Relaxed structures: Sc5Al3N8

In Sc5Al3N8, every Al atom was replaced by Ga, Y or In. Each began in the structure of Sc5Al3N8, and the atoms and the lattice relaxed within its symmetry.

Sc5Al3N8 (R-3m), relaxed in PBEsol:
{"group": "R-3m", "cell": {"a": 3.064, "c": 59.534}, "sites": [["Al", "3b", 0, 0, 0.5], ["Al", "6c", 0, 0, 0.3743], ["N", "6c", 0, 0, 0.0599], ["N", "6c", 0, 0, 0.1856], ["N", "6c", 0, 0, 0.3114], ["N", "6c", 0, 0, 0.4371], ["Sc", "3a", 0, 0, 0], ["Sc", "6c", 0, 0, 0.1258], ["Sc", "6c", 0, 0, 0.2515]]}

Sc5Al3N8 (R-3m), relaxed in r2SCAN0:
{"group": "R-3m", "cell": {"a": 3.062, "c": 59.618}, "sites": [["Al", "3b", 0, 0, 0.5], ["Al", "6c", 0, 0, 0.3742], ["N", "6c", 0, 0, 0.0598], ["N", "6c", 0, 0, 0.1855], ["N", "6c", 0, 0, 0.3113], ["N", "6c", 0, 0, 0.4371], ["Sc", "3a", 0, 0, 0], ["Sc", "6c", 0, 0, 0.1258], ["Sc", "6c", 0, 0, 0.2516]]}

Sc5Al3N8 (R-3m), relaxed in HSE06:
{"group": "R-3m", "cell": {"a": 3.068, "c": 59.685}, "sites": [["Al", "3b", 0, 0, 0.5], ["Al", "6c", 0, 0, 0.3742], ["N", "6c", 0, 0, 0.0598], ["N", "6c", 0, 0, 0.1856], ["N", "6c", 0, 0, 0.3114], ["N", "6c", 0, 0, 0.4371], ["Sc", "3a", 0, 0, 0], ["Sc", "6c", 0, 0, 0.1258], ["Sc", "6c", 0, 0, 0.2516]]}

Sc5Ga3N8 (R-3m), relaxed in PBEsol:
{"group": "R-3m", "cell": {"a": 3.119, "c": 59.707}, "sites": [["Ga", "3b", 0, 0, 0.5], ["Ga", "6c", 0, 0, 0.3744], ["N", "6c", 0, 0, 0.0609], ["N", "6c", 0, 0, 0.1864], ["N", "6c", 0, 0, 0.3121], ["N", "6c", 0, 0, 0.4372], ["Sc", "3a", 0, 0, 0], ["Sc", "6c", 0, 0, 0.1257], ["Sc", "6c", 0, 0, 0.2513]]}

Sc5Ga3N8 (R-3m), relaxed in r2SCAN0:
{"group": "R-3m", "cell": {"a": 3.112, "c": 59.851}, "sites": [["Ga", "3b", 0, 0, 0.5], ["Ga", "6c", 0, 0, 0.3744], ["N", "6c", 0, 0, 0.0606], ["N", "6c", 0, 0, 0.1863], ["N", "6c", 0, 0, 0.3119], ["N", "6c", 0, 0, 0.4372], ["Sc", "3a", 0, 0, 0], ["Sc", "6c", 0, 0, 0.1257], ["Sc", "6c", 0, 0, 0.2513]]}

Sc5Ga3N8 (R-3m), relaxed in HSE06:
{"group": "R-3m", "cell": {"a": 3.122, "c": 59.972}, "sites": [["Ga", "3b", 0, 0, 0.5], ["Ga", "6c", 0, 0, 0.3744], ["N", "6c", 0, 0, 0.0608], ["N", "6c", 0, 0, 0.1864], ["N", "6c", 0, 0, 0.312], ["N", "6c", 0, 0, 0.4372], ["Sc", "3a", 0, 0, 0], ["Sc", "6c", 0, 0, 0.1257], ["Sc", "6c", 0, 0, 0.2513]]}

Sc5Y3N8 (R-3m), relaxed in PBEsol:
{"group": "R-3m", "cell": {"a": 3.266, "c": 63.977}, "sites": [["N", "6c", 0, 0, 0.0648], ["N", "6c", 0, 0, 0.1891], ["N", "6c", 0, 0, 0.3135], ["N", "6c", 0, 0, 0.4378], ["Sc", "3a", 0, 0, 0], ["Sc", "6c", 0, 0, 0.1243], ["Sc", "6c", 0, 0, 0.2487], ["Y", "3b", 0, 0, 0.5], ["Y", "6c", 0, 0, 0.3757]]}

Sc5Y3N8 (R-3m), relaxed in r2SCAN0:
{"group": "R-3m", "cell": {"a": 3.279, "c": 64.299}, "sites": [["N", "6c", 0, 0, 0.0647], ["N", "6c", 0, 0, 0.1891], ["N", "6c", 0, 0, 0.3134], ["N", "6c", 0, 0, 0.4378], ["Sc", "3a", 0, 0, 0], ["Sc", "6c", 0, 0, 0.1243], ["Sc", "6c", 0, 0, 0.2487], ["Y", "3b", 0, 0, 0.5], ["Y", "6c", 0, 0, 0.3756]]}

Sc5Y3N8 (R-3m), relaxed in HSE06:
{"group": "R-3m", "cell": {"a": 3.282, "c": 64.315}, "sites": [["N", "6c", 0, 0, 0.0647], ["N", "6c", 0, 0, 0.189], ["N", "6c", 0, 0, 0.3134], ["N", "6c", 0, 0, 0.4378], ["Sc", "3a", 0, 0, 0], ["Sc", "6c", 0, 0, 0.1244], ["Sc", "6c", 0, 0, 0.2487], ["Y", "3b", 0, 0, 0.5], ["Y", "6c", 0, 0, 0.3756]]}

Sc5In3N8 (R-3m), relaxed in PBEsol:
{"group": "R-3m", "cell": {"a": 3.226, "c": 62.171}, "sites": [["In", "3b", 0, 0, 0.5], ["In", "6c", 0, 0, 0.3752], ["N", "6c", 0, 0, 0.0639], ["N", "6c", 0, 0, 0.1887], ["N", "6c", 0, 0, 0.3135], ["N", "6c", 0, 0, 0.4376], ["Sc", "3a", 0, 0, 0], ["Sc", "6c", 0, 0, 0.1249], ["Sc", "6c", 0, 0, 0.2497]]}

Sc5In3N8 (R-3m), relaxed in r2SCAN0:
{"group": "R-3m", "cell": {"a": 3.221, "c": 62.309}, "sites": [["In", "3b", 0, 0, 0.5], ["In", "6c", 0, 0, 0.3751], ["N", "6c", 0, 0, 0.0635], ["N", "6c", 0, 0, 0.1884], ["N", "6c", 0, 0, 0.3133], ["N", "6c", 0, 0, 0.4376], ["Sc", "3a", 0, 0, 0], ["Sc", "6c", 0, 0, 0.125], ["Sc", "6c", 0, 0, 0.2498]]}

Sc5In3N8 (R-3m), relaxed in HSE06:
{"group": "R-3m", "cell": {"a": 3.229, "c": 62.432}, "sites": [["In", "3b", 0, 0, 0.5], ["In", "6c", 0, 0, 0.3751], ["N", "6c", 0, 0, 0.0636], ["N", "6c", 0, 0, 0.1885], ["N", "6c", 0, 0, 0.3134], ["N", "6c", 0, 0, 0.4376], ["Sc", "3a", 0, 0, 0], ["Sc", "6c", 0, 0, 0.1249], ["Sc", "6c", 0, 0, 0.2498]]}

Sc5Ga3N8 (R-3m), held on the lattice of Sc5Al3N8, relaxed in r2SCAN:
{"group": "R-3m", "cell": {"a": 3.074, "c": 59.854}, "sites": [["Ga", "3b", 0, 0, 0.5], ["Ga", "6c", 0, 0, 0.3744], ["N", "6c", 0, 0, 0.0606], ["N", "6c", 0, 0, 0.1863], ["N", "6c", 0, 0, 0.3119], ["N", "6c", 0, 0, 0.4372], ["Sc", "3a", 0, 0, 0], ["Sc", "6c", 0, 0, 0.1257], ["Sc", "6c", 0, 0, 0.2513]]}

Sc5Ga3N8 (R-3m), held on the lattice of Sc5Al3N8, relaxed in PBEsol:
{"group": "R-3m", "cell": {"a": 3.064, "c": 59.534}, "sites": [["Ga", "3b", 0, 0, 0.5], ["Ga", "6c", 0, 0, 0.3744], ["N", "6c", 0, 0, 0.0608], ["N", "6c", 0, 0, 0.1864], ["N", "6c", 0, 0, 0.312], ["N", "6c", 0, 0, 0.4372], ["Sc", "3a", 0, 0, 0], ["Sc", "6c", 0, 0, 0.1257], ["Sc", "6c", 0, 0, 0.2513]]}

Sc5Ga3N8 (R-3m), held on the lattice of Sc5Al3N8, relaxed in r2SCAN0:
{"group": "R-3m", "cell": {"a": 3.062, "c": 59.619}, "sites": [["Ga", "3b", 0, 0, 0.5], ["Ga", "6c", 0, 0, 0.3744], ["N", "6c", 0, 0, 0.0606], ["N", "6c", 0, 0, 0.1862], ["N", "6c", 0, 0, 0.3119], ["N", "6c", 0, 0, 0.4372], ["Sc", "3a", 0, 0, 0], ["Sc", "6c", 0, 0, 0.1257], ["Sc", "6c", 0, 0, 0.2513]]}

Sc5Ga3N8 (R-3m), held on the lattice of Sc5Al3N8, relaxed in HSE06:
{"group": "R-3m", "cell": {"a": 3.068, "c": 59.685}, "sites": [["Ga", "3b", 0, 0, 0.5], ["Ga", "6c", 0, 0, 0.3744], ["N", "6c", 0, 0, 0.0607], ["N", "6c", 0, 0, 0.1863], ["N", "6c", 0, 0, 0.3119], ["N", "6c", 0, 0, 0.4372], ["Sc", "3a", 0, 0, 0], ["Sc", "6c", 0, 0, 0.1257], ["Sc", "6c", 0, 0, 0.2513]]}
